Relaxed structures: ScGaN2

A uniaxial stress strained ScGaN2 along [0001]. Positive strain is tensile. Indices refer to the conventional cell of the ordered crystal (R-3m). On the cubic axes of the simpler crystal in which Sc and Ga aren't told apart, [0001] is of the type <111>. The atoms and the rest of the lattice relaxed, so that the only stress is the imposed one.

ScGaN2 (R-3m), -1.5% uniaxial strain along [0001], relaxed in PBE (VASP):
{"group": "R-3m", "cell": {"a": 3.15, "c": 14.726}, "sites": [["Ga", "3a", 0, 0, 0], ["N", "6c", 0, 0, 0.2529], ["Sc", "3b", 0, 0, 0.5]]}

ScGaN2 (R-3m), -0.75% uniaxial strain along [0001], relaxed in PBE (VASP):
{"group": "R-3m", "cell": {"a": 3.146, "c": 14.838}, "sites": [["Ga", "3a", 0, 0, 0], ["N", "6c", 0, 0, 0.2529], ["Sc", "3b", 0, 0, 0.5]]}

ScGaN2 (R-3m), +0.75% uniaxial strain along [0001], relaxed in PBE (VASP):
{"group": "R-3m", "cell": {"a": 3.138, "c": 15.062}, "sites": [["Ga", "3a", 0, 0, 0], ["N", "6c", 0, 0, 0.2529], ["Sc", "3b", 0, 0, 0.5]]}

ScGaN2 (R-3m), +1.5% uniaxial strain along [0001], relaxed in PBE (VASP):
{"group": "R-3m", "cell": {"a": 3.134, "c": 15.174}, "sites": [["Ga", "3a", 0, 0, 0], ["N", "6c", 0, 0, 0.253], ["Sc", "3b", 0, 0, 0.5]]}

ScGaN2 (R-3m), +1.5% uniaxial strain along [0001], other dimensions held, relaxed in PBE (VASP):
{"group": "R-3m", "cell": {"a": 3.142, "c": 15.174}, "sites": [["Ga", "3a", 0, 0, 0], ["N", "6c", 0, 0, 0.2529], ["Sc", "3b", 0, 0, 0.5]]}
